CsScO2 (P4/nmm)

This crystal was modelled from RbScO2 (P4/nmm) by replacing Rb by Cs.

Method
r2SCAN: meta-GGA DFT (VASP), gave the structure
HSE06: hybrid DFT (Quantum ESPRESSO), at the r2SCAN geometry
PBEsol: plane-wave DFT (VASP), relaxed for itself

Computing times, on virtual CPUs of a shared Intel Xeon server
Method | k-points | One run
r2SCAN (VASP) | 6×6×3 | not given
PBEsol (VASP) | 6×6×3 | not given
r2SCAN-L (VASP) | 6×6×3 | not given
LAK (VASP) | 6×6×3 | not given
HSE06 (Quantum ESPRESSO) | 3×3×2 | 2.1 min on 12 CPUs
B1WC (VASP) | 3×3×2 | not given
HSE06+BSE (VASP) | 7×7×3 | not given
One run is the wall time to compute the 8-atom cell from scratch, at fixed geometry with those k-points, plus any analysis of its bands, orbitals and charges, which differs between methods. The time of a method with +BSE in its name includes its semilocal bands and screening, but not the run whose gap it borrows.

The HSE06 k-mesh misses a band edge, which was reached by a step of 0.08 eV along the r2SCAN bands. For the thermal conductivity, force constants were fitted to randomly displaced supercells, with k-meshes of their own, for the phonons' Boltzmann equation with three-phonon, four-phonon and isotope scattering. The crystal is perfect, ordered and at its 0 K volume, and conduction and scattering by electrons are left out. With r2SCAN or PBEsol, half of about 90 measured crystals came within a fifth and nine in ten within a factor of 2, not counting the softest and most anharmonic, for which no value is given. Where no program gave Born charges under r2SCAN, PBEsol's were used, which in eleven tests changed a value by up to 4%. A learned potential lacks long-range dipole forces, and is typically 10 to 25% from DFT.

Structure
The crystal is tetragonal (P4/nmm). Its primitive cell in extended XYZ format, in Å:
8
Lattice="4.0664 0 0 0 4.0664 0 0 0 9.3976" pbc="T T T"
O 0 0 0
O 2.033 2.033 0
O 2.033 0 6.803
O 0 2.033 2.595
Sc 2.033 0 8.664
Sc 0 2.033 0.734
Cs 2.033 0 3.38
Cs 0 2.033 6.017

Stability
At 0 K, r2SCAN finds no imaginary vibration at the zone centre.

Properties
Method | Band gap (eV) | Formation energy (eV/atom) | Volume per atom (Å³) | Mean lattice thermal conductivity at 300 K (W/(m K))
r2SCAN | 4.00 | −2.927 | 19.42 | 4.57
HSE06 | 5.09 | n/a | n/a | n/a
PBEsol | 3.44 | −2.761 | 18.85 | 4.02

In r2SCAN the gap is indirect; the valence edge is mainly O p; the conduction edge is mainly Sc d. Excitons were added by the Bethe-Salpeter equation (HSE06+BSE, in VASP), on PBEsol bands moved rigidly to the gap of HSE06. In tests, such excitons' binding energies lay up to 35% above those of published calculations. The ions are held still. In a polar crystal their screening weakens the real binding, at times severalfold if it is well under 1 eV. The equation's k-mesh and limited bands can put its refractive index 5% off, or 10% near the absorption edge. HSE06's gap is often 1 to 3 eV too narrow in a wide-gap crystal, and about 1 eV in a thin film, which puts the excitons too low by as much, and an index up to 15% too high. In HSE06+BSE, the lowest direct exciton's binding energy is 0.96 eV, the lowest bright exciton's energy is 4.20 eV and the mean refractive index at 589 nm is 1.94. The binding energy counts from the smallest direct gap, and that exciton is bright.